Crystal record: LiNbIrAl (P-42m)

LiNbIrAl was built from LiTaIrAl (F-43m) by replacing Ta by Nb, then rearranging the Al and Nb atoms into a pattern of space group P-42m.

Structure relaxed by r2SCAN in our DFT code. Also run on that structure: the hybrid HSE06 (our DFT code). Relaxed separately: PBEsol (our DFT code).

Computing times, on virtual CPUs of a shared Intel Xeon server
Method | k-points | One run
r2SCAN (our DFT code) | 5×5×5 | 98 s on 1 CPU
r2SCAN (VASP) | 5×5×5 | not given
PBEsol (our DFT code) | 5×5×5 | 52 s on 1 CPU
TASK (VASP) | 5×5×5 | not given
SCAN (VASP) | 5×5×5 | not given
HISS (our DFT code) | 5×5×5 | 2 min on 6 CPUs
HSE06 (our DFT code) | 5×5×5 | 94 s on 6 CPUs
One run is the wall time to compute the 16-atom cell from scratch, at fixed geometry with those k-points, plus any analysis of its bands, orbitals and charges, which differs between methods.

HSE06 tends to make a metal's bands too wide and its moments too large, so a GGA is often nearer to measurement. The density of states is a broadened average over interpolated bands, and can be 20% or more from the value at the Fermi level itself.

The crystal is tetragonal (P-42m). Its primitive cell in extended XYZ format, in Å:
16
Lattice="-6.2362 0 0 0 0 -6.2362 0 -6.0725 0" pbc="T T T"
Li -0.007 -0.123 -0.007
Li -0.007 -2.914 -3.111
Li -3.111 -2.914 -0.007
Li -3.111 -0.123 -3.111
Al -4.677 -4.554 -4.677
Al -4.677 -1.518 -1.559
Al -1.559 -1.518 -4.677
Al -1.559 -1.518 -1.559
Nb -1.559 -4.554 -1.559
Nb -1.559 -4.554 -4.677
Nb -4.677 -4.554 -1.559
Nb -4.677 -1.518 -4.677
Ir -3.103 -3.109 -3.103
Ir -3.103 -6 -0.015
Ir -0.015 -6 -3.103
Ir -0.015 -3.109 -0.015

Property | r2SCAN | HSE06 | PBEsol
Formation energy (eV/atom) | −0.611 | n/a | −0.522
Volume per atom (Å³) | 14.76 | n/a | 14.54
Bulk modulus (GPa) | n/a | n/a | 169
Density of states within 0.4 eV of E_F (states/eV per atom) | 0.20 | 0.13 | 0.26
Shear modulus (GPa) | n/a | n/a | 87

It has no band gap in r2SCAN. It has none in HSE06 either.

At 0 K, PBEsol finds no imaginary vibration at the zone centre. In r2SCAN another ordering, of space group F-43m, lies 139 meV/atom lower.